Relaxed structures: ScGa4Al3N8

One point defect at a time was put into ScGa4Al3N8: Ga-on-Al antisite (site 2 of 3); O interstitial. The perfect cell has 32 atoms. Its lattice was held, and the atoms relaxed.

ScGa4Al3N8 (Cm), relaxed in HSE06:
{"group": "Cm", "cell": {"a": 11.686, "b": 3.191, "c": 11.063, "beta": 118.29}, "sites": [["Al", "2a", 0.2488, 0.5, 0.0378], ["Al", "2a", 0.2503, 0, 0.7923], ["Al", "2a", 0.254, 0, 0.2953], ["Ga", "2a", 0.0012, 0, 0.8289], ["Ga", "2a", 0.0013, 0.5, 0.5852], ["Ga", "2a", 0.2496, 0.5, 0.5418], ["Ga", "2a", 0.4984, 0.5, 0.3361], ["N", "2a", 0.0591, 0.5, 0.4483], ["N", "2a", 0.0653, 0, 0.6964], ["N", "2a", 0.0662, 0.5, 0.9402], ["N", "2a", 0.0721, 0, 0.2136], ["N", "2a", 0.3029, 0, 0.9844], ["N", "2a", 0.3046, 0.5, 0.234], ["N", "2a", 0.3088, 0.5, 0.7412], ["N", "2a", 0.3115, 0, 0.4873], ["Sc", "2a", 0.0059, 0.5, 0.0871]]}

ScGa4Al3N8 (Cm), relaxed in r2SCAN+D3(BJ):
{"group": "Cm", "cell": {"a": 11.659, "b": 3.181, "c": 11.026, "beta": 118.28}, "sites": [["Al", "2a", 0.2458, 0.5, 0.7046], ["Al", "2a", 0.2497, 0.5, 0.2078], ["Al", "2a", 0.2508, 0, 0.9621], ["Ga", "2a", 0.0019, 0, 0.664], ["Ga", "2a", 0.2506, 0, 0.4582], ["Ga", "2a", 0.499, 0, 0.4147], ["Ga", "2a", 0.4992, 0.5, 0.1713], ["N", "2a", 0.1886, 0.5, 0.5126], ["N", "2a", 0.1913, 0, 0.2588], ["N", "2a", 0.1955, 0, 0.766], ["N", "2a", 0.1972, 0.5, 0.0157], ["N", "2a", 0.4274, 0.5, 0.7858], ["N", "2a", 0.4334, 0, 0.0601], ["N", "2a", 0.4345, 0.5, 0.3036], ["N", "2a", 0.441, 0, 0.5516], ["Sc", "2a", 0.4941, 0, 0.9131]]}

A neutral Ga-on-Al antisite (site 2 of 3) in ScGa4Al3N8 (Cm), 32-atom cell, relaxed in HSE06:
32
Lattice="5.8427 -1.5953 -0.0269 0 -6.381 0 -0.6446 1.5953 -9.7389" pbc="T T T"
N 1.583 -3.193 -9.592
N 1.575 0.003 -9.587
N 4.115 -4.786 -9.176
N 4.11 -1.595 -9.178
Ga 4.292 -3.189 -8.097
Ga 4.294 -0.001 -8.095
Al 1.193 -3.19 -7.723
Al 1.193 -0.001 -7.723
N 0.245 -4.787 -7.225
N 0.242 -1.594 -7.228
N 2.854 -3.189 -6.798
N 2.855 -0.002 -6.799
Ga 3.023 -4.787 -5.723
Ga 3.026 -1.594 -5.717
Ga -0.094 -4.791 -5.285
Ga -0.098 -1.59 -5.289
N 4.746 -4.787 -4.813
N 4.735 -1.594 -4.77
N 1.643 -4.787 -4.376
N 1.635 -1.594 -4.383
Ga 1.774 -3.187 -3.291
Ga 1.757 -0.004 -3.285
Ga 4.411 -4.787 -2.894
Al 4.409 -1.594 -2.897
N 3.471 -6.416 -2.282
N 3.48 -3.156 -2.283
N 0.319 -3.191 -2.055
N 0.262 0.001 -2.084
Sc 0.393 -4.793 -0.841
Sc 0.387 -1.588 -0.842
Al 3.131 -6.386 -0.372
Al 3.124 -3.186 -0.376

A neutral Ga-on-Al antisite (site 2 of 3) in ScGa4Al3N8 (Cm), 32-atom cell, relaxed in PBEsol:
32
Lattice="5.8451 -1.5958 -0.026 0 -6.3831 0 -0.6464 1.5958 -9.7392" pbc="T T T"
N 1.572 -3.194 -9.595
N 1.565 0.003 -9.592
N 4.112 -4.787 -9.176
N 4.106 -1.596 -9.178
Ga 4.295 -3.191 -8.096
Ga 4.297 -0.001 -8.095
Al 1.188 -3.191 -7.723
Al 1.188 -0.001 -7.723
N 0.241 -4.789 -7.223
N 0.239 -1.594 -7.226
N 2.855 -3.19 -6.798
N 2.855 -0.001 -6.8
Ga 3.028 -4.788 -5.722
Ga 3.032 -1.595 -5.718
Ga -0.092 -4.793 -5.284
Ga -0.096 -1.59 -5.288
N 4.751 -4.788 -4.81
N 4.74 -1.595 -4.772
N 1.645 -4.789 -4.376
N 1.638 -1.594 -4.383
Ga 1.763 -6.386 -3.282
Ga 1.778 -3.189 -3.29
Ga 4.416 -4.789 -2.892
Al 4.413 -1.594 -2.898
N 3.475 -6.417 -2.283
N 3.483 -3.158 -2.284
N 0.323 -3.192 -2.053
N 0.267 0.001 -2.082
Sc 0.388 -4.794 -0.84
Sc 0.383 -1.589 -0.84
Al 3.124 -6.387 -0.376
Al 3.117 -3.188 -0.379

A neutral Ga-on-Al antisite (site 2 of 3) in ScGa4Al3N8 (Cm), 32-atom cell, relaxed in r2SCAN:
32
Lattice="5.8473 -1.5959 -0.0246 0 -6.3835 0 -0.6489 1.5959 -9.7376" pbc="T T T"
N 1.581 -3.194 -9.589
N 1.573 0.003 -9.584
N 4.109 -4.788 -9.17
N 4.104 -1.596 -9.172
Ga 4.295 -3.191 -8.092
Ga 4.297 -0.001 -8.09
Al 1.191 -3.191 -7.72
Al 1.191 -0.001 -7.721
N 0.244 -4.789 -7.225
N 0.241 -1.594 -7.228
N 2.853 -3.19 -6.796
N 2.853 -0.002 -6.797
Ga 3.026 -4.789 -5.721
Ga 3.029 -1.595 -5.715
Ga -0.094 -4.794 -5.285
Ga -0.099 -1.59 -5.288
N 4.749 -4.789 -4.811
N 4.737 -1.595 -4.768
N 1.643 -4.789 -4.376
N 1.635 -1.594 -4.383
Ga 1.775 -3.188 -3.291
Ga 1.759 -0.003 -3.283
Ga 4.413 -4.789 -2.892
Al 4.412 -1.595 -2.896
N 3.473 -6.42 -2.28
N 3.482 -3.156 -2.281
N 0.317 -3.193 -2.06
N 0.26 0.001 -2.089
Sc 0.391 -4.794 -0.84
Sc 0.386 -1.589 -0.841
Al 3.13 -6.388 -0.371
Al 3.124 -3.188 -0.374

A neutral Ga-on-Al antisite (site 2 of 3) in ScGa4Al3N8 (Cm), 32-atom cell, relaxed in r2SCAN+D3(BJ):
32
Lattice="5.8297 -1.5907 -0.0246 0 -6.3628 0 -0.6469 1.5907 -9.7079" pbc="T T T"
N 1.575 -3.184 -9.56
N 1.568 0.003 -9.556
N 4.096 -4.772 -9.142
N 4.09 -1.591 -9.143
Ga 4.283 -3.18 -8.067
Ga 4.284 -0.001 -8.065
Al 1.187 -3.181 -7.697
Al 1.187 -0.001 -7.697
N 0.243 -4.774 -7.203
N 0.241 -1.589 -7.205
N 2.844 -3.18 -6.775
N 2.844 -0.002 -6.777
Ga 3.018 -4.773 -5.704
Ga 3.021 -1.59 -5.698
Ga -0.093 -4.778 -5.268
Ga -0.098 -1.585 -5.272
N 4.736 -4.773 -4.796
N 4.723 -1.59 -4.754
N 1.64 -4.774 -4.362
N 1.631 -1.589 -4.369
Ga 1.772 -3.178 -3.28
Ga 1.755 -0.003 -3.272
Ga 4.399 -4.774 -2.883
Al 4.398 -1.589 -2.888
N 3.464 -6.399 -2.272
N 3.472 -3.146 -2.273
N 0.316 -3.182 -2.054
N 0.26 0.001 -2.084
Sc 0.388 -4.779 -0.837
Sc 0.383 -1.583 -0.838
Al 3.12 -6.367 -0.37
Al 3.113 -3.177 -0.374

A neutral O interstitial in ScGa4Al3N8 (Cm), 32-atom cell, relaxed in HSE06:
33
Lattice="5.8427 -1.5953 -0.0269 0 -6.381 0 -0.6446 1.5953 -9.7389" pbc="T T T"
N 1.542 -3.206 -9.652
N 4.05 -4.815 -9.21
N 4.05 -1.633 -9.189
O 1.039 0.485 -9.143
Ga 4.231 -3.219 -8.117
Ga 4.209 -0.028 -8.118
Al 1.134 -3.216 -7.75
Al 1.032 0.026 -7.45
N 0.175 -1.624 -7.221
N 0.11 -4.738 -7.14
N 2.792 -3.211 -6.825
N 2.776 -0.016 -6.793
Ga 2.97 -4.786 -5.727
Ga 2.983 -1.624 -5.731
Ga -0.147 -1.619 -5.273
Ga -0.175 -4.763 -5.239
N 4.676 -4.772 -4.809
N 4.693 -1.609 -4.804
N 1.584 -4.791 -4.396
N 1.601 -1.612 -4.39
Ga 1.749 -3.205 -3.29
Ga 1.739 -0.005 -3.31
Al 4.411 -4.79 -2.97
Al 4.376 -1.594 -2.941
N 3.506 -6.337 -2.416
N 3.521 -3.23 -2.39
N 0.235 -3.228 -2.124
N 0.225 -0.001 -2.128
Sc 0.341 -4.807 -0.882
Sc 0.336 -1.602 -0.914
N 2.387 -1.677 -0.557
Al 3.137 -6.352 -0.524
Al 3.178 -3.331 -0.509

A neutral O interstitial in ScGa4Al3N8 (Cm), 32-atom cell, relaxed in PBEsol:
33
Lattice="5.8451 -1.5958 -0.026 0 -6.3831 0 -0.6464 1.5958 -9.7392" pbc="T T T"
N 1.533 -3.207 -9.652
N 4.046 -4.819 -9.209
N 4.051 -1.635 -9.185
O 1.031 0.51 -9.146
Ga 4.236 -3.223 -8.116
Ga 4.212 -0.03 -8.118
Al 1.131 -3.22 -7.754
Al 1.03 0.023 -7.447
N 0.173 -1.629 -7.222
N 0.107 -4.74 -7.141
N 2.793 -3.213 -6.825
N 2.779 -0.018 -6.792
Ga 2.975 -4.788 -5.728
Ga 2.99 -1.627 -5.732
Ga -0.142 -1.619 -5.273
Ga -0.173 -4.764 -5.238
N 4.681 -4.772 -4.812
N 4.699 -1.611 -4.804
N 1.587 -4.792 -4.395
N 1.605 -1.613 -4.388
Ga 1.753 -3.206 -3.285
Ga 1.743 -0.004 -3.307
Al 4.414 -4.79 -2.97
Al 4.376 -1.591 -2.938
N 3.506 -6.337 -2.416
N 3.523 -3.227 -2.388
N 0.237 -3.232 -2.122
N 0.228 0.001 -2.126
Sc 0.338 -4.808 -0.878
Sc 0.329 -1.602 -0.915
N 2.378 -1.684 -0.573
Al 3.128 -6.354 -0.523
Al 3.175 -3.337 -0.505

A neutral O interstitial in ScGa4Al3N8 (Cm), 32-atom cell, relaxed in r2SCAN:
33
Lattice="5.8473 -1.5959 -0.0246 0 -6.3835 0 -0.6489 1.5959 -9.7376" pbc="T T T"
N 1.537 -3.205 -9.647
N 4.038 -4.82 -9.202
N 4.049 -1.635 -9.181
O 1.052 0.514 -9.142
Ga 4.233 -3.223 -8.112
Ga 4.21 -0.029 -8.112
Al 1.132 -3.213 -7.749
Al 1.032 0.029 -7.451
N 0.174 -1.621 -7.224
N 0.109 -4.737 -7.141
N 2.79 -3.211 -6.821
N 2.774 -0.017 -6.79
Ga 2.973 -4.788 -5.725
Ga 2.986 -1.625 -5.728
Ga -0.147 -1.618 -5.273
Ga -0.176 -4.764 -5.239
N 4.679 -4.772 -4.808
N 4.695 -1.609 -4.8
N 1.584 -4.793 -4.395
N 1.6 -1.612 -4.388
Ga 1.75 -3.207 -3.288
Ga 1.742 -0.004 -3.307
Al 4.412 -4.793 -2.969
Al 4.376 -1.594 -2.936
N 3.506 -6.339 -2.409
N 3.525 -3.232 -2.389
N 0.232 -3.231 -2.129
N 0.223 -0.002 -2.13
Sc 0.336 -4.808 -0.878
Sc 0.335 -1.604 -0.913
N 2.391 -1.695 -0.582
Al 3.123 -6.363 -0.511
Al 3.183 -3.343 -0.506

A neutral O interstitial in ScGa4Al3N8 (Cm), 32-atom cell, relaxed in r2SCAN+D3(BJ):
33
Lattice="5.8297 -1.5907 -0.0246 0 -6.3628 0 -0.6469 1.5907 -9.7079" pbc="T T T"
N 1.531 -3.193 -9.617
N 4.023 -4.805 -9.173
N 4.036 -1.63 -9.151
O 1.053 0.519 -9.116
Ga 4.221 -3.214 -8.086
Ga 4.198 -0.029 -8.087
Al 1.128 -3.203 -7.726
Al 1.029 0.029 -7.429
N 0.174 -1.616 -7.203
N 0.108 -4.721 -7.119
N 2.781 -3.201 -6.801
N 2.766 -0.017 -6.769
Ga 2.965 -4.772 -5.708
Ga 2.978 -1.62 -5.711
Ga -0.145 -1.612 -5.257
Ga -0.174 -4.749 -5.222
N 4.665 -4.756 -4.795
N 4.682 -1.604 -4.785
N 1.581 -4.777 -4.381
N 1.597 -1.607 -4.374
Ga 1.747 -3.197 -3.276
Ga 1.738 -0.004 -3.296
Al 4.398 -4.778 -2.961
Al 4.362 -1.588 -2.926
N 3.496 -6.318 -2.401
N 3.516 -3.222 -2.381
N 0.231 -3.222 -2.124
N 0.223 -0.002 -2.124
Sc 0.332 -4.792 -0.874
Sc 0.331 -1.6 -0.911
N 2.382 -1.693 -0.585
Al 3.11 -6.343 -0.508
Al 3.173 -3.334 -0.504
